Nb3N2 (R-3c)

The starting structure is a calculated one from the Alexandria database (agm002163142).

Our DFT code relaxed the cell in r2SCAN, with our DFT code's soft PAW datasets, plane waves to 500 eV, Gaussian smearing of 0.1 eV. A copy was also relaxed with the hybrid HSE06 (our DFT code).

Computing times, on virtual CPUs of a shared AMD EPYC server
Method | k-points | One run
r2SCAN (our DFT code) | 7×7×7 | 31 s on 1 CPU
rSCAN (VASP) | 7×7×7 | not given
HSE06 (our DFT code) | 7×7×7 | 81 s on 6 CPUs
HISS+SOC (our DFT code) | 7×7×7 | 4 min on 16 CPUs
PBEsol+DMFT (w2dynamics) | 8×8×8 | not given
One run is the wall time to compute the 10-atom cell from scratch, at fixed geometry with those k-points, plus any analysis of its bands, orbitals and charges, which differs between methods. DMFT's k-points and times are for primitive cells, which can have fewer atoms, and one run covers its bands and all the iterations of its loop.

The resistivity is only the part that phonons cause in a perfect, ordered crystal, by the Boltzmann equation with harmonic phonons and no thermal expansion. In tests, half of 74 compounds measured 1.1 to 2 times r2SCAN's value, or 1.2 to 2.1 times PBEsol's, in part from their defects. A quarter measured more, carbides often several times as much, and a few about a third less than was computed. With a mean free path under about 3 nm a real metal's resistivity begins to saturate. That is left out, and may be why PBEsol puts titanium's and vanadium's about 25% high. Vanadium's is 60% high in r2SCAN, which makes its coupling too strong. The mean over directions is the inverse of the mean conductivity, and is near a polycrystal's value. HSE06 tends to make a metal's bands too wide and its moments too large, so a GGA is often nearer to measurement.

The crystal is trigonal (R-3c). Its primitive cell in extended XYZ format, in Å:
10
Lattice="2.6308 1.5189 5.1843 -2.6308 1.5189 5.1843 0 -3.0377 5.1843" pbc="T T T"
N 0 0 10.271
N 0 0 5.282
N 0 0 13.058
N 0 0 2.495
Nb -0.913 -1.519 6.48
Nb 0.913 1.519 9.072
Nb 1.772 -0.031 6.48
Nb -1.772 0.031 9.072
Nb -0.859 1.55 6.48
Nb 0.859 -1.55 9.072

Property | Method and value
Formation energy (eV/atom) | r2SCAN gives −1.136, HSE06 gives −1.118
Volume per atom (Å³) | r2SCAN gives 12.43, HSE06 gives 12.20
Resistivity from phonons at 300 K (mean over directions), in μΩ cm | r2SCAN gives 47.4

It has no band gap in r2SCAN, and the states at the Fermi level are mainly Nb d. It has none in HSE06 or HISS+SOC either. Local-orbital LDA in the program SIESTA disagrees on the formation energy, giving −1.511 eV/atom. Dynamical mean-field theory (PBEsol+DMFT in w2dynamics; U = 3.1 eV and J = 0.48 eV on Nb d; a static U of 6 eV on N p) describes the paramagnet at 600 K. Such results depend on U and J, and some true Mott insulators stay metals. The paramagnet is a Fermi liquid. It has a mass enhancement of 1.1 and no large unscreened d moment.

At 0 K, r2SCAN finds no imaginary vibration in a supercell of 80 atoms.